Relaxed structures: Ti2Mo2CN

Biaxial strain was applied to Ti2Mo2CN in the (100) plane. Positive strain is tensile. Indices refer to the conventional cell of the ordered crystal (Imm2). On the tetragonal axes of the simpler crystal in which Ti and Mo aren't told apart, (100) is of the type {100}. The atoms and the rest of the lattice relaxed, so that the only stress is the imposed one.

Ti2Mo2CN (Imm2), -1.6% biaxial strain in the (100) plane, relaxed in PBEsol (VASP):
{"group": "Imm2", "cell": {"a": 4.134, "b": 4.219, "c": 8.233}, "sites": [["C", "2b", 0, 0.5, 0.7473], ["Mo", "2a", 0, 0, 0.2546], ["Mo", "2b", 0, 0.5, 0.9967], ["N", "2a", 0, 0, 0.5044], ["Ti", "2a", 0, 0, 0.7445], ["Ti", "2b", 0, 0.5, 0.5024]]}

Ti2Mo2CN (Imm2), -0.8% biaxial strain in the (100) plane, relaxed in PBEsol (VASP):
{"group": "Imm2", "cell": {"a": 4.168, "b": 4.198, "c": 8.3}, "sites": [["C", "2b", 0, 0.5, 0.7478], ["Mo", "2a", 0, 0, 0.2555], ["Mo", "2b", 0, 0.5, 0.9959], ["N", "2a", 0, 0, 0.5041], ["Ti", "2a", 0, 0, 0.7429], ["Ti", "2b", 0, 0.5, 0.5038]]}

Ti2Mo2CN (Imm2), +0.8% biaxial strain in the (100) plane, relaxed in PBEsol (VASP):
{"group": "Imm2", "cell": {"a": 4.161, "b": 4.235, "c": 8.434}, "sites": [["C", "2b", 0, 0.5, 0.7513], ["Mo", "2a", 0, 0, 0.7427], ["Mo", "2b", 0, 0.5, 0.5058], ["N", "2a", 0, 0, 0.4966], ["Ti", "2a", 0, 0, 0.26], ["Ti", "2b", 0, 0.5, 0.9936]]}

Ti2Mo2CN (Imm2), +1.6% biaxial strain in the (100) plane, relaxed in PBEsol (VASP):
{"group": "Imm2", "cell": {"a": 4.143, "b": 4.268, "c": 8.501}, "sites": [["C", "2b", 0, 0.5, 0.7509], ["Mo", "2a", 0, 0, 0.7418], ["Mo", "2b", 0, 0.5, 0.5068], ["N", "2a", 0, 0, 0.4968], ["Ti", "2a", 0, 0, 0.2615], ["Ti", "2b", 0, 0.5, 0.9923]]}

Ti2Mo2CN (Imm2), +1.6% biaxial strain in the (100) plane, other dimensions held, relaxed in PBEsol (VASP):
{"group": "Imm2", "cell": {"a": 4.179, "b": 4.268, "c": 8.501}, "sites": [["C", "2b", 0, 0.5, 0.751], ["Mo", "2a", 0, 0, 0.7412], ["Mo", "2b", 0, 0.5, 0.5072], ["N", "2a", 0, 0, 0.4967], ["Ti", "2a", 0, 0, 0.2615], ["Ti", "2b", 0, 0.5, 0.9923]]}
